Crystal record: Ta3V3Nb (R-3)

This crystal was built from Ta6Nb (R-3) by replacing 50% of the Ta by V in an ordered pattern.

The geometry is from r2SCAN (our DFT code, 500 eV cutoff) under symmetry constraints. Values from the hybrid HSE06 (our DFT code), PBEsol (our DFT code) and the machine-learned potential PET-OMat-S follow a separate relaxation.

Computing times, on virtual CPUs of a shared AMD EPYC server
Method | k-points | One run
r2SCAN (our DFT code) | 6×6×6 | 89 s on 1 CPU
r2SCAN (VASP) | 6×6×6 | not given
PBEsol (our DFT code) | 6×6×6 | 54 s on 1 CPU
v2-sregTM (VASP) | 6×6×6 | not given
r2SCAN+SOC (our DFT code) | 6×6×6 | 84 s on 4 CPUs
HSE06 (our DFT code) | 6×6×6 | 77 s on 12 CPUs
PET-OMat-S | n/a | under 1 s on 1 CPU
One run is the wall time to compute the 14-atom cell from scratch, at fixed geometry with those k-points, plus any analysis of its bands, orbitals and charges, which differs between methods.

HSE06 tends to make a metal's bands too wide and its moments too large, so a GGA is often nearer to measurement. The density of states is a broadened average over interpolated bands, and can be 20% or more from the value at the Fermi level itself.

Formation energy (eV/atom): r2SCAN gives 0.036, HSE06 gives 0.029, PBEsol gives 0.035, PET-OMat-S gives 0.041
Volume per atom (Å³): r2SCAN gives 16.04, HSE06 gives 16.02, PBEsol gives 15.66, PET-OMat-S gives 16.30
Bulk modulus (GPa): PET-OMat-S gives 171
Density of states within 0.4 eV of E_F (states/eV per atom): r2SCAN gives 1.49, HSE06 gives 1.02, PBEsol gives 1.51

It has no band gap in r2SCAN, and the states at the Fermi level are mainly V d and Ta d. It has none in HSE06 either.

At 0 K, PET-OMat-S finds no imaginary vibration in a supercell of 28 atoms. In r2SCAN it is unstable against its elements.

The crystal is trigonal (R-3). Its primitive cell in POSCAR format:
Ta3V3Nb
1.0
0 0 5.4817
0 -6.8775 -1.8272
5.956 3.4387 -1.8272
Nb Ta V
2 6 6
Direct
0 0 0
0.5 0 0
0.8601 0.1455 0.4377
0.1399 0.8545 0.5623
0.7146 0.2922 0.8545
0.2854 0.7078 0.1455
0.4224 0.5623 0.7078
0.5776 0.4377 0.2922
0.3541 0.1426 0.4284
0.6459 0.8574 0.5716
0.2115 0.2858 0.8574
0.7885 0.7142 0.1426
0.9257 0.5716 0.7142
0.0743 0.4284 0.2858